Relaxed structures: LaYAl2O6

In LaYAl2O6, every La atom was replaced by Sc, Ti or Lu. Each began in the structure of LaYAl2O6, and the atoms and the lattice relaxed within its symmetry.

LuYAl2O6 (Imm2), held on the lattice of LaYAl2O6, relaxed in PBE:
{"group": "Imm2", "cell": {"a": 5.343, "b": 7.555, "c": 5.36}, "sites": [["Al", "4d", 0, 0.2505, 0.4999], ["Lu", "2a", 0, 0, 0.9762], ["O", "2a", 0, 0, 0.3951], ["O", "2b", 0, 0.5, 0.5977], ["O", "8e", 0.2471, 0.194, 0.7536], ["Y", "2b", 0, 0.5, 0.0167]]}
